Na2Mn3InO8 (R-3m)

The starting structure is that of Li2CoMn3O8 (R-3m), with Li replaced by Na, and Co replaced by In.

Method
VASP relaxed the atoms and the lattice in PBE+U, with PBE PAW potentials (O, Na_pv, Mn_pv, In_d), a 520 eV cutoff, Gaussian smearing of 0.05 eV, U = 3.9 eV on Mn d and 5×5×5 k-points along the computed cell's own vectors. r2SCAN was run once at that geometry, with no U, from the same starting spins. The spins are collinear and spin–orbit coupling is left out, so no moment has an orbital part. An atom's moment is the part within a sphere round it, so the atoms' moments needn't add up to the cell's. In a test, such moments on V to Ni lay typically 0.2 to 0.4 μB from measured ordered moments. In a test, a search of spin orders like the one below ended with antiparallel spins for three in four known antiferromagnets, and with parallel ones for seven in eight ferromagnets.

Computing times, on virtual CPUs of a shared Intel Xeon server
Method | k-points | Work | Runs | Total CPU time
PBE+U (VASP) | 5×5×5 | 1 cell of 14 atoms, relaxed | 6 | 2 h
r2SCAN (VASP) | 5×5×5 | 1 cell of 14 atoms, fixed geometry | 1 | 20 min
A total includes any relaxation, mostly from another method's geometry, and further runs for band edges, spin states, other properties or references, whose cells and meshes can differ.

A machine-learned potential finds that the relaxed structure, once disturbed, distorts and gains about 23 meV per atom or more. In a metal, r2SCAN tends to overstate moments. The PBE+U formation energy is against the pure elements, each relaxed by the same method but with no U on Mn. It includes the fitted corrections of Wang et al. (2021) that the Materials Project uses: −0.687 eV for each O and −1.668 eV for each Mn. In a test on known compounds, such values lay typically 0.05 eV per atom from measured enthalpies, and over 0.18 in one case of ten. It doesn't show whether the crystal is stable against other compounds.

Structure
The crystal is trigonal (R-3m). Its 14-atom cell in fractional coordinates:
a, b, c = 6.347, 6.347, 6.347 Å; α, β, γ = 57.93°, 57.93°, 57.93°
O 0.2674 0.2674 0.2674
O 0.7326 0.7326 0.7326
O 0.2549 0.6908 0.2549
O 0.2549 0.2549 0.6908
O 0.6908 0.2549 0.2549
O 0.3092 0.7451 0.7451
O 0.7451 0.7451 0.3092
O 0.7451 0.3092 0.7451
Na 0.1237 0.1237 0.1237
Na 0.8763 0.8763 0.8763
Mn 0.5 0.5 0
Mn 0 0.5 0.5
Mn 0.5 0 0.5
In 0.5 0.5 0.5

Spin moments in μB, in the same order of atoms:
PBE+U: −0.14 −0.14 −0.10 −0.10 −0.10 −0.10 −0.10 −0.10 0.00 0.00 3.57 3.57 3.57 0.04
r2SCAN: −0.04 −0.04 −0.04 −0.04 −0.04 −0.04 −0.04 −0.04 0.00 0.00 3.34 3.34 3.34 0.04

Results
Property | Method and value
Net spin moment of the 14-atom cell | PBE+U gives 10.00 μB, r2SCAN gives 10.00 μB
Formation energy | PBE+U gives −1.918 eV/atom
Volume | PBE+U gives 12.30 Å³ per atom

In PBE+U the state given has parallel spins, and no gap or one of under 0.1 eV. Its spins started with sizes of 5 μB on Mn. The crystal was first relaxed from a start with parallel spins, and two other patterns of signs were then tried at that geometry. The first state is the one given. The nearest other had antiparallel spins that cancel, and lay 5 meV per atom of Mn above it. So small a difference leaves the true order open. The relaxation kept the symmetry of the atoms and their starting spins. Any distortions of under 0.02 Å were then averaged out.